Relaxed structures: WMoSn

In WMoSn, a fraction x of the Mo atoms was replaced by Re. Every composition used one cell of 12 atoms with 4 of these sites, and the atoms and the lattice relaxed.

WMoSn (I4/mmm), relaxed in PBEsol:
{"group": "I4/mmm", "cell": {"a": 3.177, "c": 21.865}, "sites": [["Mo", "4e", 0, 0, 0.3525], ["Sn", "4e", 0, 0, 0.0649], ["W", "4e", 0, 0, 0.2128]]}

WMoSn (I4/mmm), relaxed in r2SCAN+rVV10:
{"group": "I4/mmm", "cell": {"a": 3.189, "c": 21.868}, "sites": [["Mo", "4e", 0, 0, 0.3529], ["Sn", "4e", 0, 0, 0.0649], ["W", "4e", 0, 0, 0.2126]]}

W4ReMo3Sn4 (Amm2), relaxed in PBEsol:
{"group": "Amm2", "cell": {"a": 4.472, "b": 4.471, "c": 21.926}, "sites": [["Mo", "2a", 0, 0, 0.647], ["Mo", "2b", 0.5, 0, 0.147], ["Mo", "2b", 0.5, 0, 0.8545], ["Re", "2a", 0, 0, 0.3522], ["Sn", "2a", 0, 0, 0.0645], ["Sn", "2a", 0, 0, 0.9349], ["Sn", "2b", 0.5, 0, 0.435], ["Sn", "2b", 0.5, 0, 0.5647], ["W", "2a", 0, 0, 0.2129], ["W", "2a", 0, 0, 0.7871], ["W", "2b", 0.5, 0, 0.2871], ["W", "2b", 0.5, 0, 0.7132]]}

W4ReMo3Sn4 (Amm2), relaxed in r2SCAN+rVV10:
{"group": "Amm2", "cell": {"a": 4.484, "b": 4.484, "c": 21.927}, "sites": [["Mo", "2a", 0, 0, 0.6465], ["Mo", "2b", 0.5, 0, 0.1465], ["Mo", "2b", 0.5, 0, 0.8549], ["Re", "2a", 0, 0, 0.3525], ["Sn", "2a", 0, 0, 0.0644], ["Sn", "2a", 0, 0, 0.9349], ["Sn", "2b", 0.5, 0, 0.435], ["Sn", "2b", 0.5, 0, 0.5646], ["W", "2a", 0, 0, 0.2128], ["W", "2a", 0, 0, 0.7874], ["W", "2b", 0.5, 0, 0.2874], ["W", "2b", 0.5, 0, 0.7131]]}

W2ReMoSn2 (Cmcm), relaxed in PBEsol:
{"group": "Cmcm", "cell": {"a": 4.455, "b": 21.994, "c": 4.456}, "sites": [["Mo", "4c", 0, 0.3955, 0.25], ["Re", "4c", 0, 0.1023, 0.25], ["Sn", "4c", 0, 0.1852, 0.75], ["Sn", "4c", 0, 0.3151, 0.75], ["W", "4c", 0, 0.0369, 0.75], ["W", "4c", 0, 0.4634, 0.75]]}

W2ReMoSn2 (Cmcm), relaxed in r2SCAN+rVV10:
{"group": "Cmcm", "cell": {"a": 4.468, "b": 21.936, "c": 4.469}, "sites": [["Mo", "4c", 0, 0.1051, 0.25], ["Re", "4c", 0, 0.3972, 0.25], ["Sn", "4c", 0, 0.185, 0.75], ["Sn", "4c", 0, 0.3148, 0.75], ["W", "4c", 0, 0.0368, 0.75], ["W", "4c", 0, 0.4629, 0.75]]}

W4Re3MoSn4 (Amm2), relaxed in PBEsol:
{"group": "Amm2", "cell": {"a": 4.444, "b": 4.443, "c": 21.997}, "sites": [["Mo", "2a", 0, 0, 0.6453], ["Re", "2a", 0, 0, 0.3539], ["Re", "2b", 0.5, 0, 0.1477], ["Re", "2b", 0.5, 0, 0.8535], ["Sn", "2a", 0, 0, 0.0648], ["Sn", "2a", 0, 0, 0.9348], ["Sn", "2b", 0.5, 0, 0.4349], ["Sn", "2b", 0.5, 0, 0.5649], ["W", "2a", 0, 0, 0.2137], ["W", "2a", 0, 0, 0.7862], ["W", "2b", 0.5, 0, 0.2866], ["W", "2b", 0.5, 0, 0.7136]]}

W4Re3MoSn4 (Amm2), relaxed in r2SCAN+rVV10:
{"group": "Amm2", "cell": {"a": 4.454, "b": 4.454, "c": 21.931}, "sites": [["Mo", "2a", 0, 0, 0.3552], ["Re", "2a", 0, 0, 0.6455], ["Re", "2b", 0.5, 0, 0.1458], ["Re", "2b", 0.5, 0, 0.853], ["Sn", "2a", 0, 0, 0.0652], ["Sn", "2a", 0, 0, 0.9353], ["Sn", "2b", 0.5, 0, 0.4353], ["Sn", "2b", 0.5, 0, 0.5651], ["W", "2a", 0, 0, 0.2134], ["W", "2a", 0, 0, 0.7865], ["W", "2b", 0.5, 0, 0.2865], ["W", "2b", 0.5, 0, 0.7132]]}

WReSn (I4/mmm), relaxed in r2SCAN:
{"group": "I4/mmm", "cell": {"a": 3.155, "c": 21.949}, "sites": [["Re", "4e", 0, 0, 0.3542], ["Sn", "4e", 0, 0, 0.0653], ["W", "4e", 0, 0, 0.2135]]}

WReSn (I4/mmm), relaxed in PBEsol:
{"group": "I4/mmm", "cell": {"a": 3.14, "c": 21.954}, "sites": [["Re", "4e", 0, 0, 0.3537], ["Sn", "4e", 0, 0, 0.0651], ["W", "4e", 0, 0, 0.2138]]}

WReSn (I4/mmm), relaxed in r2SCAN+rVV10:
{"group": "I4/mmm", "cell": {"a": 3.145, "c": 21.866}, "sites": [["Re", "4e", 0, 0, 0.3546], ["Sn", "4e", 0, 0, 0.065], ["W", "4e", 0, 0, 0.2135]]}
